Crystal record: NbZrSi2O8 (I-4m2)

NbZrSi2O8 was modelled from HfZrSi2O8 (I-4m2; itself made from HfSiO4 by substitution) by replacing Hf by Nb.

The geometry is from PBEsol (VASP, 520 eV cutoff) under symmetry constraints. Values from the machine-learned potential MACE-MPA-0 follow a separate relaxation.

Computing times, on virtual CPUs of a shared server
Method | k-points | One run
PBEsol (VASP) | 8×8×8 | not given
rSCAN (GPAW) | 8×8×8 | 7.7 min on 8 CPUs
MACE-MPA-0 | n/a | under 1 s on 1 CPU
One run is the wall time to compute the 12-atom cell from scratch, at fixed geometry with those k-points, plus any analysis of its bands, orbitals and charges, which differs between methods.

The density of states is a broadened average over interpolated bands, and can be 20% or more from the value at the Fermi level itself.

Method | Formation energy (eV/atom) | Volume per atom (Å³) | Bulk modulus (GPa) | Density of states within 0.4 eV of E_F (states/eV per atom)
PBEsol | −2.934 | 10.73 | n/a | 0.24
MACE-MPA-0 | −2.993 | 11.11 | 197 | n/a

It has no band gap in PBEsol, and the states at the Fermi level are mainly Nb d.

At 0 K, MACE-MPA-0 finds no imaginary vibration at the zone centre.

data_NbZrSi2O8
_symmetry_space_group_name_H-M 'I-4m2'
_symmetry_Int_Tables_number 119
_cell_length_a 6.593
_cell_length_b 6.593
_cell_length_c 5.924
_cell_angle_alpha 90
_cell_angle_beta 90
_cell_angle_gamma 90
loop_
_atom_site_label
_atom_site_fract_x
_atom_site_fract_y
_atom_site_fract_z
O1 0 0.185 0.3169
O2 0.3192 0 0.0621
Si1 0.5 0 0.25
Si2 0 0 0.5
Zr1 0 0 0
Nb1 0 0.5 0.25